Relaxed structures: CrO3

One point defect at a time was put into CrO3: O vacancy (site 1 of 3); O vacancy (site 2 of 3); O vacancy (site 3 of 3). The perfect cell has 32 atoms. Its lattice was held, and the atoms relaxed.

CrO3 (Ama2), relaxed in r2SCAN+rVV10:
{"group": "Ama2", "cell": {"a": 5.684, "b": 8.254, "c": 4.682}, "sites": [["Cr", "4b", 0.25, 0.3967, 0.5077], ["O", "4a", 0, 0, 0.8919], ["O", "4b", 0.25, 0.2222, 0.3765], ["O", "4b", 0.25, 0.3809, 0.8398]]}

CrO3 (Ama2), relaxed in rVV10:
{"group": "Ama2", "cell": {"a": 5.755, "b": 8.353, "c": 4.749}, "sites": [["Cr", "4b", 0.25, 0.3965, 0.508], ["O", "4a", 0, 0, 0.8925], ["O", "4b", 0.25, 0.2217, 0.3751], ["O", "4b", 0.25, 0.3804, 0.8404]]}

A neutral O vacancy (site 1 of 3) in CrO3 (Ama2), 32-atom cell, spin-polarized, relaxed in r2SCAN+rVV10:
31
Lattice="-5.684 0 4.682 -5.684 0 -4.682 0 -8.2545 0" pbc="T T T"
O -5.683 -8.16 -4.139
Cr -4.263 -4.316 -3.094
Cr -7.201 -4.986 -2.386
O -5.643 -4.367 -1.966
O -2.883 -4.367 -1.966
O -7.33 -6.42 -1.758
O -8.525 -3.98 -1.81
O -4.263 -7.417 -1.556
O -7.043 -0.954 -1.514
Cr -9.947 -7.364 -0.043
Cr -4.263 -7.417 0.011
Cr -7.108 -0.813 0.039
Cr -1.418 -0.813 0.039
O -8.527 -8.16 0.543
O -4.263 -5.939 0.519
O -5.681 -8.236 0.606
O -2.845 -8.236 0.606
O -9.947 -5.772 0.628
O -6.945 -5.122 0.736
O -1.581 -5.122 0.736
O -7.16 -2.246 0.662
O -1.366 -2.246 0.662
O -9.947 -2.97 0.81
O -4.263 -2.995 0.769
Cr -7.009 -4.986 2.296
Cr -4.263 -3.131 2.325
O -6.88 -6.42 2.924
O -5.685 -3.98 2.872
O -4.263 -1.692 2.956
O -4.263 -7.17 3.105
O -7.167 -0.954 3.168

A neutral O vacancy (site 1 of 3) in CrO3 (Ama2), 32-atom cell, spin-polarized, relaxed in rVV10:
31
Lattice="-5.7554 0 4.7489 -5.7554 0 -4.7489 0 -8.3525 0" pbc="T T T"
O -5.744 -8.214 -4.154
Cr -4.317 -4.342 -3.086
Cr -7.332 -5.078 -2.459
O -5.734 -4.465 -2.026
O -2.899 -4.465 -2.026
O -8.64 -4.034 -1.865
O -7.478 -6.528 -1.815
O -4.317 -7.478 -1.598
O -7.21 -0.986 -1.498
Cr -4.317 -7.512 -0.005
Cr -10.072 -7.385 0.004
Cr -7.23 -0.817 0.077
Cr -1.403 -0.817 0.077
O -4.317 -6.021 0.547
O -10.072 -5.712 0.548
O -5.752 -8.339 0.594
O -2.881 -8.339 0.594
O -8.645 -8.214 0.595
O -6.989 -5.211 0.707
O -1.644 -5.211 0.707
O -4.317 -3.01 0.746
O -7.28 -2.26 0.743
O -1.353 -2.26 0.743
O -10.072 -2.986 0.86
Cr -7.057 -5.078 2.29
Cr -4.317 -3.163 2.326
O -6.91 -6.528 2.933
O -5.749 -4.034 2.884
O -4.317 -1.717 2.992
O -4.317 -7.305 3.19
O -7.178 -0.986 3.25

A neutral O vacancy (site 2 of 3) in CrO3 (Ama2), 32-atom cell, spin-polarized, relaxed in r2SCAN+rVV10:
31
Lattice="-5.684 0 4.682 -5.684 0 -4.682 0 -8.2545 0" pbc="T T T"
O -5.679 -8.127 -4.03
Cr -7.105 -4.985 -2.408
Cr -4.232 -3.33 -2.352
O -7.105 -6.463 -1.871
O -2.838 -4.242 -1.851
O -7.105 -1.059 -1.851
O -8.518 -4.144 -1.837
O -5.692 -4.144 -1.837
O -4.188 -1.906 -1.701
O -4.089 -7.279 -1.615
Cr -10 -7.348 -0.054
Cr -4.21 -7.348 -0.054
Cr -7.105 -0.836 -0.131
O -8.516 -8.236 0.343
O -5.693 -8.236 0.343
O -1.421 -2.134 0.328
O -9.881 -5.891 0.515
O -4.329 -5.891 0.515
O -7.105 -2.257 0.506
O -2.847 -8.127 0.652
O -7.105 -5.12 0.687
O -1.421 -5.026 0.715
O -9.934 -3.146 0.782
O -4.275 -3.146 0.782
Cr -1.421 -0.791 1.11
Cr -7.105 -5.079 2.247
Cr -4.294 -3.33 2.33
O -7.105 -6.545 2.791
O -5.688 -4.242 2.831
O -4.338 -1.906 2.981
O -4.437 -7.279 3.067

A neutral O vacancy (site 2 of 3) in CrO3 (Ama2), 32-atom cell, spin-polarized, relaxed in rVV10:
31
Lattice="-5.7554 0 4.7489 -5.7554 0 -4.7489 0 -8.3525 0" pbc="T T T"
O -5.752 -8.221 -4.084
Cr -7.194 -5.035 -2.425
Cr -4.279 -3.366 -2.353
O -7.194 -6.538 -1.888
O -2.872 -4.303 -1.855
O -7.194 -1.096 -1.912
O -8.626 -4.19 -1.841
O -5.762 -4.19 -1.841
O -4.113 -7.377 -1.663
O -4.225 -1.929 -1.675
Cr -7.194 -0.852 -0.179
Cr -10.127 -7.435 -0.08
Cr -4.261 -7.435 -0.08
O -8.619 -8.342 0.303
O -5.77 -8.342 0.303
O -1.439 -2.154 0.299
O -9.996 -5.955 0.494
O -4.392 -5.955 0.494
O -7.194 -2.282 0.495
O -2.881 -8.221 0.665
O -7.194 -5.178 0.712
O -1.439 -5.062 0.74
O -10.051 -3.168 0.825
O -4.337 -3.168 0.825
Cr -1.439 -0.793 1.092
Cr -7.194 -5.147 2.296
Cr -4.354 -3.366 2.395
O -7.194 -6.638 2.845
O -5.761 -4.303 2.894
O -4.52 -7.377 3.086
O -4.408 -1.929 3.074

A neutral O vacancy (site 3 of 3) in CrO3 (Ama2), 32-atom cell, spin-polarized, relaxed in r2SCAN+rVV10:
{"group": "C2", "cell": {"a": 11.368, "b": 9.364, "c": 8.254, "beta": 90.0}, "sites": [["Cr", "4c", 0.1111, 0.0902, 0.9536], ["Cr", "4c", 0.1182, 0.7438, 0.584], ["Cr", "4c", 0.1255, 0.5136, 0.1169], ["Cr", "4c", 0.137, 0.1771, 0.5705], ["O", "2a", 0, 0.4945, 0], ["O", "2b", 0, 0.1323, 0.5], ["O", "2b", 0, 0.6486, 0.5], ["O", "4c", 0.0335, 0.053, 0.1337], ["O", "4c", 0.099, 0.7773, 0.7675], ["O", "4c", 0.1224, 0.403, 0.2618], ["O", "4c", 0.1239, 0.6688, 0.1898], ["O", "4c", 0.1325, 0.886, 0.487], ["O", "4c", 0.1338, 0.2536, 0.9608], ["O", "4c", 0.1367, 0.3337, 0.6305], ["O", "4c", 0.1589, 0.0749, 0.7241], ["O", "4c", 0.247, 0.9961, 0.9953], ["O", "4c", 0.2494, 0.1499, 0.4332]]}

A neutral O vacancy (site 3 of 3) in CrO3 (Ama2), 32-atom cell, spin-polarized, relaxed in rVV10:
{"group": "C2", "cell": {"a": 11.511, "b": 9.498, "c": 8.353, "beta": 90.0}, "sites": [["Cr", "4c", 0.1123, 0.0823, 0.9609], ["Cr", "4c", 0.1195, 0.7463, 0.5835], ["Cr", "4c", 0.1237, 0.5138, 0.117], ["Cr", "4c", 0.136, 0.1821, 0.5787], ["O", "2a", 0, 0.482, 0], ["O", "2b", 0, 0.1435, 0.5], ["O", "2b", 0, 0.6523, 0.5], ["O", "4c", 0.0328, 0.0435, 0.135], ["O", "4c", 0.1018, 0.7751, 0.7695], ["O", "4c", 0.12, 0.6724, 0.1784], ["O", "4c", 0.1214, 0.4103, 0.2684], ["O", "4c", 0.1317, 0.8905, 0.4893], ["O", "4c", 0.137, 0.2452, 0.9726], ["O", "4c", 0.1376, 0.3384, 0.6413], ["O", "4c", 0.1569, 0.0737, 0.7292], ["O", "4c", 0.2472, 0.9918, 0.9955], ["O", "4c", 0.2481, 0.1546, 0.4388]]}
